Relaxed structures: Bi7Br3

In Bi7Br3 at 3 GPa, every Bi atom was replaced by P or Sb. Each began in the structure of Bi7Br3, and the atoms and the lattice relaxed at 3 GPa within its symmetry.

Sb7Br3 (C2/m), at 3 GPa, relaxed in PBEsol:
{"group": "C2/m", "cell": {"a": 14.933, "b": 5.638, "c": 6.853, "beta": 111.47}, "sites": [["Br", "2d", 0, 0.5, 0.5], ["Br", "4i", 0.1937, 0.5, 0.9286], ["Sb", "2a", 0, 0, 0], ["Sb", "4i", 0.0903, 0, 0.6693], ["Sb", "4i", 0.1039, 0.5, 0.2017], ["Sb", "4i", 0.1972, 0, 0.3878]]}
